Relaxed structures: Gd2O3

In Gd2O3, one Gd atom in 12 was replaced by Sc, Ti or Ce. All runs used one cell of 30 atoms, in which the atoms and the lattice relaxed.

Sc substituting for Gd in Gd2O3 (P-3m1), 1 in 12, spin-polarized, relaxed in PBEsol:
{"group": "P31m", "cell": {"a": 6.373, "c": 11.662}, "sites": [["Gd", "1a", 0, 0, 0.625], ["Gd", "2b", "1/3", "2/3", 0.121], ["Gd", "2b", "1/3", "2/3", 0.6252], ["Gd", "3c", 0, 0.3326, 0.8799], ["Gd", "3c", 0, 0.3343, 0.3757], ["O", "1a", 0, 0, 0.3224], ["O", "1a", 0, 0, 0.824], ["O", "2b", "1/3", "2/3", 0.3177], ["O", "2b", "1/3", "2/3", 0.8223], ["O", "3c", 0, 0.3125, 0.1741], ["O", "3c", 0, 0.3326, 0.6771], ["O", "3c", 0, 0.6526, 0.0005], ["O", "3c", 0, 0.6654, 0.4969], ["Sc", "1a", 0, 0, 0.1437]]}

Ti substituting for Gd in Gd2O3 (P-3m1), 1 in 12, spin-polarized, relaxed in PBEsol:
{"group": "P31m", "cell": {"a": 6.382, "c": 11.751}, "sites": [["Gd", "1a", 0, 0, 0.625], ["Gd", "2b", "1/3", "2/3", 0.117], ["Gd", "2b", "1/3", "2/3", 0.6249], ["Gd", "3c", 0, 0.3343, 0.8778], ["Gd", "3c", 0, 0.3419, 0.3775], ["O", "1a", 0, 0, 0.3336], ["O", "1a", 0, 0, 0.8259], ["O", "2b", "1/3", "2/3", 0.3133], ["O", "2b", "1/3", "2/3", 0.8186], ["O", "3c", 0, 0.2942, 0.1726], ["O", "3c", 0, 0.3305, 0.6755], ["O", "3c", 0, 0.6254, 0.9995], ["O", "3c", 0, 0.6582, 0.4963], ["Ti", "1a", 0, 0, 0.1705]]}

Ce substituting for Gd in Gd2O3 (P-3m1), 1 in 12, spin-polarized, relaxed in PBEsol:
{"group": "P31m", "cell": {"a": 6.431, "c": 11.693}, "sites": [["Ce", "1a", 0, 0, 0.1191], ["Gd", "1a", 0, 0, 0.6238], ["Gd", "2b", "1/3", "2/3", 0.1243], ["Gd", "2b", "1/3", "2/3", 0.6227], ["Gd", "3c", 0, 0.3337, 0.3769], ["Gd", "3c", 0, 0.3355, 0.874], ["O", "1a", 0, 0, 0.3246], ["O", "1a", 0, 0, 0.8248], ["O", "2b", "1/3", "2/3", 0.3236], ["O", "2b", "1/3", "2/3", 0.8217], ["O", "3c", 0, 0.3328, 0.677], ["O", "3c", 0, 0.3358, 0.1785], ["O", "3c", 0, 0.6621, 0.0007], ["O", "3c", 0, 0.6652, 0.5007]]}
